Relaxed structures: Ga4AlAs3Sb2

Biaxial strain was applied to Ga4AlAs3Sb2 in the (001) plane. Positive strain is tensile. Indices refer to the conventional cell of the ordered crystal (Cm). The atoms and the rest of the lattice relaxed, so that the only stress is the imposed one.

Ga4AlAs3Sb2 (Cm), -1.6% biaxial strain in the (001) plane, relaxed in PBE (VASP):
{"group": "Cm", "cell": {"a": 13.69, "b": 4.132, "c": 10.287, "beta": 118.58}, "sites": [["Al", "2a", 0.1009, 0.5, 0.4184], ["As", "2a", 0.1985, 0, 0.5551], ["As", "2a", 0.3005, 0.5, 0.9504], ["As", "2a", 0.4004, 0, 0.345], ["Ga", "2a", 0.209, 0, 0.8046], ["Ga", "2a", 0.3086, 0.5, 0.1984], ["Ga", "2a", 0.3882, 0, 0.5791], ["Ga", "2a", 0.4942, 0.5, 0.9977], ["Sb", "2a", 0.1028, 0.5, 0.1595], ["Sb", "2a", 0.497, 0.5, 0.7419]]}

Ga4AlAs3Sb2 (Cm), -0.8% biaxial strain in the (001) plane, relaxed in PBE (VASP):
{"group": "Cm", "cell": {"a": 13.801, "b": 4.166, "c": 10.279, "beta": 119.09}, "sites": [["Al", "2a", 0.1007, 0.5, 0.4184], ["As", "2a", 0.1985, 0, 0.5544], ["As", "2a", 0.3006, 0.5, 0.9501], ["As", "2a", 0.4005, 0, 0.3451], ["Ga", "2a", 0.2088, 0, 0.8045], ["Ga", "2a", 0.3085, 0.5, 0.1986], ["Ga", "2a", 0.3881, 0, 0.5796], ["Ga", "2a", 0.4941, 0.5, 0.9981], ["Sb", "2a", 0.1031, 0.5, 0.1593], ["Sb", "2a", 0.4971, 0.5, 0.7419]]}

Ga4AlAs3Sb2 (Cm), +0.8% biaxial strain in the (001) plane, relaxed in PBE (VASP):
{"group": "Cm", "cell": {"a": 14.024, "b": 4.233, "c": 10.27, "beta": 120.11}, "sites": [["Al", "2a", 0.1001, 0.5, 0.4182], ["As", "2a", 0.1984, 0, 0.5532], ["As", "2a", 0.301, 0.5, 0.9496], ["As", "2a", 0.4006, 0, 0.3453], ["Ga", "2a", 0.2085, 0, 0.8042], ["Ga", "2a", 0.3085, 0.5, 0.1989], ["Ga", "2a", 0.3879, 0, 0.5806], ["Ga", "2a", 0.4939, 0.5, 0.999], ["Sb", "2a", 0.1037, 0.5, 0.1591], ["Sb", "2a", 0.4974, 0.5, 0.7419]]}

Ga4AlAs3Sb2 (Cm), +1.6% biaxial strain in the (001) plane, relaxed in PBE (VASP):
{"group": "Cm", "cell": {"a": 14.135, "b": 4.267, "c": 10.269, "beta": 120.63}, "sites": [["Al", "2a", 0.4001, 0, 0.5819], ["As", "2a", 0.0993, 0.5, 0.6545], ["As", "2a", 0.1989, 0, 0.0507], ["As", "2a", 0.3016, 0.5, 0.4474], ["Ga", "2a", 0.0062, 0, 0.0006], ["Ga", "2a", 0.1121, 0.5, 0.4189], ["Ga", "2a", 0.1915, 0, 0.8009], ["Ga", "2a", 0.2917, 0.5, 0.196], ["Sb", "2a", 0.0026, 0, 0.258], ["Sb", "2a", 0.3961, 0, 0.8411]]}

Ga4AlAs3Sb2 (Cm), +1.6% biaxial strain in the (001) plane, other dimensions held, relaxed in PBE (VASP):
{"group": "Cm", "cell": {"a": 14.135, "b": 4.267, "c": 10.314, "beta": 119.99}, "sites": [["Al", "2a", 0.4, 0, 0.582], ["As", "2a", 0.0992, 0.5, 0.6544], ["As", "2a", 0.1989, 0, 0.0505], ["As", "2a", 0.3016, 0.5, 0.4472], ["Ga", "2a", 0.0062, 0, 0.0008], ["Ga", "2a", 0.1119, 0.5, 0.4188], ["Ga", "2a", 0.1915, 0, 0.8008], ["Ga", "2a", 0.2917, 0.5, 0.1959], ["Sb", "2a", 0.0027, 0, 0.2581], ["Sb", "2a", 0.3965, 0, 0.8414]]}
